Relaxed structures: Ni4Cu5

Films of Ni4Cu5 were cut with (100), (110) or (101) faces. Each has the bulk's composition, and bare surfaces. Indices refer to the conventional cell of the ordered crystal (I4/mmm). On the cubic axes of the simpler crystal in which Ni and Cu aren't told apart, (100) is of the type {110}, (110) is of the type {100} and (101) is of the type {311}. The in-plane lattice was held at the bulk's, and all atoms relaxed.

The (100) surface of Ni4Cu5 (I4/mmm), 11.2 Å film, spin-polarized, relaxed in r2SCAN:
27
Lattice="3.5436 0 0 0 7.4685 0 0 0 22.9436" pbc="T T F"
Cu 0 2.471 6.545
Cu 0 4.998 6.545
Ni 0 0 6.629
Ni 1.772 1.209 7.698
Cu 1.772 3.734 7.696
Ni 1.772 6.259 7.698
Ni 0 0 8.932
Cu 0 2.486 8.992
Cu 0 4.983 8.992
Cu 1.772 1.251 10.219
Cu 1.772 6.218 10.219
Ni 1.772 3.734 10.266
Cu 0 0 11.472
Ni 0 2.539 11.472
Ni 0 4.929 11.472
Cu 1.772 1.251 12.725
Ni 1.772 3.734 12.678
Cu 1.772 6.218 12.725
Ni 0 0 14.012
Cu 0 2.486 13.952
Cu 0 4.983 13.952
Ni 1.772 1.209 15.245
Cu 1.772 3.734 15.248
Ni 1.772 6.259 15.245
Ni 0 0 16.315
Cu 0 2.471 16.398
Cu 0 4.998 16.398

The (100) surface of Ni4Cu5 (I4/mmm), 11.2 Å film, spin-polarized, relaxed in PBEsol:
27
Lattice="3.5157 0 0 0 7.448 0 0 0 22.9436" pbc="T T F"
Ni 0 0 6.64
Cu 0 2.46 6.552
Cu 0 4.988 6.552
Ni 1.758 1.208 7.709
Cu 1.758 3.724 7.704
Ni 1.758 6.24 7.709
Ni 0 0 8.953
Cu 0 2.48 8.998
Cu 0 4.968 8.998
Cu 1.758 1.25 10.222
Cu 1.758 6.198 10.222
Ni 1.758 3.724 10.261
Cu 0 0 11.472
Ni 0 2.522 11.472
Ni 0 4.926 11.472
Cu 1.758 1.25 12.721
Ni 1.758 3.724 12.682
Cu 1.758 6.198 12.721
Cu 0 2.48 13.946
Cu 0 4.968 13.946
Ni 0 0 13.991
Ni 1.758 1.208 15.234
Cu 1.758 3.724 15.24
Ni 1.758 6.24 15.234
Ni 0 0 16.303
Cu 0 2.46 16.392
Cu 0 4.988 16.392

The (110) surface of Ni4Cu5 (I4/mmm), 10.5 Å film, spin-polarized, relaxed in r2SCAN:
18
Lattice="5.5703 -0.0084 0 -1.1221 3.3613 0 0 0 21.8293" pbc="T T F"
Cu 0 0 6.479
Ni 3.296 1.1 6.516
Ni 1.152 2.253 6.516
Cu -0.561 1.681 8.247
Cu 1.668 0.557 8.269
Cu 2.78 2.796 8.269
Cu 0 0 10.042
Ni 3.308 1.104 10.07
Ni 1.14 2.248 10.07
Ni 1.701 0.568 11.759
Cu -0.561 1.681 11.788
Ni 2.747 2.785 11.759
Cu 0 0 13.583
Cu 3.341 1.115 13.56
Cu 1.107 2.237 13.56
Ni 1.713 0.572 15.313
Ni 2.735 2.781 15.313
Cu -0.561 1.681 15.351

The (110) surface of Ni4Cu5 (I4/mmm), 10.5 Å film, spin-polarized, relaxed in PBEsol:
18
Lattice="5.5521 0.0002 0 -1.1133 3.3348 0 0 0 21.8293" pbc="T T F"
Cu 0 0 6.484
Ni 3.296 1.1 6.561
Ni 1.143 2.235 6.561
Cu 1.665 0.556 8.277
Cu -0.557 1.667 8.254
Cu 2.773 2.779 8.277
Cu 0 0 10.046
Ni 3.307 1.104 10.067
Ni 1.132 2.231 10.067
Ni 1.688 0.564 11.763
Cu -0.557 1.667 11.784
Ni 2.751 2.771 11.763
Cu 0 0 13.575
Cu 3.33 1.112 13.552
Cu 1.109 2.223 13.552
Ni 1.7 0.567 15.268
Cu -0.557 1.667 15.345
Ni 2.739 2.768 15.268

The (101) surface of Ni4Cu5 (I4/mmm), 9.5 Å film, spin-polarized, relaxed in r2SCAN:
27
Lattice="5.5703 -0.0025 0 -0.561 5.542 0 0 0 21.51" pbc="T T F"
Cu 1.116 0.677 6.58
Ni 2.729 2.567 6.63
Cu 4.447 4.361 6.58
Cu 4.431 1.028 7.486
Ni 0.589 2.884 7.538
Ni 2.199 4.664 7.538
Cu 2.231 1.32 8.648
Cu 3.92 3.187 8.648
Ni 0.02 5.017 8.622
Ni 1.626 3.564 9.64
Cu 0.004 1.671 9.694
Cu 3.347 5.368 9.694
Ni 1.633 0.136 10.755
Cu 3.335 2.019 10.755
Ni 5.038 3.901 10.755
Cu 1.097 2.369 11.816
Cu 2.762 4.211 11.816
Ni 5.044 0.473 11.87
Cu 2.751 0.85 12.862
Cu 4.439 2.717 12.862
Ni 0.52 4.565 12.888
Ni 0.511 1.156 13.972
Cu 2.24 3.009 14.024
Ni 3.91 4.915 13.972
Ni 3.942 1.47 14.88
Cu -0.015 3.362 14.93
Cu 1.662 5.218 14.93

The (101) surface of Ni4Cu5 (I4/mmm), 9.5 Å film, spin-polarized, relaxed in PBEsol:
27
Lattice="5.5521 0.0001 0 -0.5566 5.5242 0 0 0 21.51" pbc="T T F"
Cu 1.116 0.688 6.598
Cu 4.423 4.345 6.598
Ni 2.714 2.567 6.655
Cu 4.411 1.032 7.488
Ni 0.563 2.88 7.564
Ni 2.187 4.675 7.564
Ni 0.017 5.005 8.636
Cu 2.217 1.331 8.66
Cu 3.894 3.185 8.66
Cu 0.002 1.672 9.693
Ni 1.631 3.546 9.669
Cu 3.332 5.355 9.693
Ni 1.632 0.141 10.755
Cu 3.325 2.014 10.755
Ni 5.019 3.886 10.755
Ni 5.02 0.481 11.841
Cu 1.097 2.356 11.817
Cu 2.762 4.197 11.817
Cu 2.757 0.842 12.85
Cu 4.434 2.697 12.85
Ni 0.525 4.546 12.874
Ni 0.535 1.148 13.946
Ni 3.907 4.877 13.946
Cu 2.239 2.996 14.022
Ni 3.937 1.461 14.855
Cu -0.017 3.339 14.912
Cu 1.671 5.207 14.912
